Ti2NbVGe8 (C222)

This crystal was modelled from TiVGe4 (F222; itself made from TiSi2 by substitution) by replacing 50% of the V by Nb in an ordered pattern.

How was it computed?
We optimised the atoms and lattice with plane-wave r2SCAN in our DFT code, keeping the symmetry. For comparison we relaxed it with PBEsol (our DFT code) and the machine-learned potential SevenNet-l3i5.

Computing times, on virtual CPUs of a shared Intel Xeon (Granite Rapids) server
Method | k-points | One run
r2SCAN (our DFT code) | 7×5×5 | 2.7 min on 2 CPUs
r2SCAN (VASP) | 7×5×5 | not given
PBEsol (our DFT code) | 7×5×5 | 2.6 min on 1 CPU
r2SCAN (our DFT code, second run) | 7×5×5 | 2.7 min on 1 CPU
SevenNet-l3i5 | n/a | under 1 s on 1 CPU
One run is the wall time to compute the 12-atom cell from scratch, at fixed geometry with those k-points, plus any analysis of its bands, orbitals and charges, which differs between methods.

The density of states is a broadened average over interpolated bands, and can be 20% or more from the value at the Fermi level itself.

Where are the atoms?
The crystal is orthorhombic (C222). Its primitive cell in POSCAR format:
Ti2NbVGe8
1.0
4.9731 0 0
0 4.2975 -4.3703
0 4.2975 4.3703
Ti Nb V Ge
2 1 1 8
Direct
0.7471 0 0.5
0.2529 0.5 0
0.5 0 0
0 0.5 0.5
0.5 0.3368 0.3368
0 0.8322 0.8322
0.5 0.6632 0.6632
0 0.1678 0.1678
0.2439 0.8334 0.342
0.7561 0.342 0.8334
0.2439 0.1666 0.658
0.7561 0.658 0.1666

What does the calculation predict?
Property | Method and value
Formation energy (eV/atom) | r2SCAN gives −0.300, PBEsol gives −0.428, SevenNet-l3i5 gives −0.344
Volume per atom (Å³) | r2SCAN gives 15.57, PBEsol gives 15.26, SevenNet-l3i5 gives 15.92
Bulk modulus (GPa) | SevenNet-l3i5 gives 115
Density of states within 0.4 eV of E_F (states/eV per atom) | r2SCAN gives 0.40, PBEsol gives 0.42

It has no band gap in r2SCAN.

What is known of its stability?
At 0 K, PBEsol finds no imaginary vibration at the zone centre.